Relaxed structures: HfWO4

The amount of Nb in HfWO4 was varied, by putting it in place of one W atom in cells of 36 and 24 atoms. In each cell the atoms and the lattice relaxed.

Nb substituting for W in HfWO4 (P-1), 16.7% Nb, relaxed in PBE:
36
Lattice="-5.1408 5.0415 0.1398 -1.0307 -5.0488 5.2718 4.0851 5.0114 5.0856" pbc="T T T"
Hf -3.92 5.276 1.18
W -1.769 2.779 1.598
O -0.062 1.691 1.833
O -3.397 3.698 2.611
O -2.785 1.327 2.769
O -2.801 6.323 2.762
O -0.975 -1.691 3.379
O -1.011 3.355 3.353
Nb 0.709 2.243 3.649
W -4.399 2.253 3.782
Hf -2.266 -0.248 4.214
Hf -2.269 4.784 4.201
O -0.559 0.886 4.466
O -0.565 5.919 4.459
O -5.679 0.902 4.613
O 1.24 3.712 5.096
O 1.804 6.335 5.234
O -3.903 -1.327 5.264
O 1.83 1.272 5.274
O -3.912 3.697 5.251
O -3.304 1.305 5.399
O 3.602 4.113 5.876
O -1.524 -0.918 6.039
O -1.526 4.093 6.03
Hf 0.186 0.212 6.308
Hf 0.17 5.241 6.287
W 2.325 2.749 6.708
W -2.81 2.755 6.867
O -1.099 1.657 7.134
O -1.107 6.692 7.111
O 0.728 -1.313 7.743
O 0.707 3.675 7.721
O 1.3 1.324 7.887
O -2.038 3.317 8.636
W -0.323 2.23 8.893
Hf 1.845 -0.244 9.32

Nb substituting for W in HfWO4 (P-1), 25% Nb, relaxed in PBE:
24
Lattice="-4.0987 0.0227 -5.1033 5.1229 5.0364 -0.1646 5.1409 -5.0531 -0.1345" pbc="T T T"
O 3.9 1.3 -5.236
O -1.24 1.346 -5.106
O 5.687 -0.923 -4.619
O 0.546 -0.877 -4.461
Hf 2.259 0.245 -4.197
Hf -2.88 0.252 -4.061
W 4.408 -2.258 -3.779
W 4.398 2.785 -3.809
O 0.981 -3.345 -3.406
O 0.978 1.697 -3.379
O 2.804 -1.286 -2.769
O 2.771 3.713 -2.792
O 3.386 -3.749 -2.619
O 3.38 1.355 -2.624
O 5.163 3.367 -2.058
O 5.175 -1.7 -2.006
Nb 1.762 -2.782 -1.592
W 1.758 2.265 -1.619
Hf 9.046 -0.255 -1.345
Hf 3.91 -0.221 -1.185
O 5.616 0.899 -0.938
O 0.488 0.894 -0.794
O 7.401 -1.339 -0.291
O 2.283 -1.311 -0.144
